Relaxed structures: IrSb

A uniaxial stress strained IrSb along [1-100]. Positive strain is tensile. The atoms and the rest of the lattice relaxed, so that the only stress is the imposed one.

IrSb (P63/mmc), relaxed in PBEsol (our DFT code):
{"group": "P6_3/mmc", "cell": {"a": 4.017, "c": 5.525}, "sites": [["Ir", "2a", 0, 0, 0], ["Sb", "2c", "1/3", "2/3", 0.25]]}

IrSb (P63/mmc), relaxed in vdW-DF3-opt2 (Quantum ESPRESSO):
{"group": "P6_3/mmc", "cell": {"a": 4.042, "c": 5.58}, "sites": [["Ir", "2a", 0, 0, 0], ["Sb", "2c", "1/3", "2/3", 0.25]]}

IrSb (P63/mmc), relaxed in LDA (SIESTA):
{"group": "P6_3/mmc", "cell": {"a": 4.018, "c": 5.512}, "sites": [["Ir", "2a", 0, 0, 0], ["Sb", "2c", "1/3", "2/3", 0.25]]}

IrSb (P63/mmc), +1.2% uniaxial strain along [1-100], relaxed in PBEsol (our DFT code):
{"group": "Cmcm", "cell": {"a": 3.987, "b": 7.041, "c": 5.517}, "sites": [["Ir", "4a", 0, 0, 0], ["Sb", "4c", 0, 0.3306, 0.25]]}

IrSb (P63/mmc), +1.2% uniaxial strain along [1-100], relaxed in r2SCAN (VASP):
{"group": "Cmcm", "cell": {"a": 4.001, "b": 7.063, "c": 5.556}, "sites": [["Ir", "4a", 0, 0, 0], ["Sb", "4c", 0, 0.3307, 0.25]]}

IrSb (P63/mmc), +2.4% uniaxial strain along [1-100], relaxed in PBEsol (our DFT code):
{"group": "Cmcm", "cell": {"a": 3.956, "b": 7.124, "c": 5.51}, "sites": [["Ir", "4a", 0, 0, 0], ["Sb", "4c", 0, 0.328, 0.25]]}

IrSb (P63/mmc), +2.4% uniaxial strain along [1-100], relaxed in r2SCAN (VASP):
{"group": "Cmcm", "cell": {"a": 3.971, "b": 7.147, "c": 5.548}, "sites": [["Ir", "4a", 0, 0, 0], ["Sb", "4c", 0, 0.3282, 0.25]]}

IrSb (P63/mmc), +2.4% uniaxial strain along [1-100], relaxed in HSE06 (our DFT code):
{"group": "Cmcm", "cell": {"a": 3.954, "b": 7.099, "c": 5.522}, "sites": [["Ir", "4a", 0, 0, 0], ["Sb", "4c", 0, 0.329, 0.25]]}

IrSb (P63/mmc), +3.6% uniaxial strain along [1-100], relaxed in PBEsol (our DFT code):
{"group": "Cmcm", "cell": {"a": 3.927, "b": 7.208, "c": 5.502}, "sites": [["Ir", "4a", 0, 0, 0], ["Sb", "4c", 0, 0.3258, 0.25]]}

IrSb (P63/mmc), +3.6% uniaxial strain along [1-100], relaxed in vdW-DF3-opt2 (Quantum ESPRESSO):
{"group": "Cmcm", "cell": {"a": 3.955, "b": 7.253, "c": 5.553}, "sites": [["Ir", "4a", 0, 0, 0], ["Sb", "4c", 0, 0.3262, 0.25]]}

IrSb (P63/mmc), +3.6% uniaxial strain along [1-100], relaxed in r2SCAN (VASP):
{"group": "Cmcm", "cell": {"a": 3.944, "b": 7.231, "c": 5.54}, "sites": [["Ir", "4a", 0, 0, 0], ["Sb", "4c", 0, 0.326, 0.25]]}

IrSb (P63/mmc), +3.6% uniaxial strain along [1-100], relaxed in HSE06 (our DFT code):
{"group": "Cmcm", "cell": {"a": 3.922, "b": 7.182, "c": 5.517}, "sites": [["Ir", "4a", 0, 0, 0], ["Sb", "4c", 0, 0.3263, 0.25]]}

IrSb (P63/mmc), +3.6% uniaxial strain along [1-100], relaxed in LDA (SIESTA):
{"group": "Cmcm", "cell": {"a": 3.911, "b": 7.21, "c": 5.493}, "sites": [["Ir", "4a", 0, 0, 0], ["Sb", "4c", 0, 0.3247, 0.25]]}

IrSb (P63/mmc), +3.6% uniaxial strain along [1-100], other dimensions held, relaxed in PBEsol (our DFT code):
{"group": "Cmcm", "cell": {"a": 4.017, "b": 7.208, "c": 5.525}, "sites": [["Ir", "4a", 0, 0, 0], ["Sb", "4c", 0, 0.3289, 0.25]]}

IrSb (P63/mmc), +3.6% uniaxial strain along [1-100], other dimensions held, relaxed in r2SCAN (VASP):
{"group": "Cmcm", "cell": {"a": 4.03, "b": 7.231, "c": 5.564}, "sites": [["Ir", "4a", 0, 0, 0], ["Sb", "4c", 0, 0.3289, 0.25]]}

IrSb (P63/mmc), +3.6% uniaxial strain along [1-100], other dimensions held, relaxed in HSE06 (our DFT code):
{"group": "Cmcm", "cell": {"a": 4.003, "b": 7.182, "c": 5.54}, "sites": [["Ir", "4a", 0, 0, 0], ["Sb", "4c", 0, 0.3293, 0.25]]}
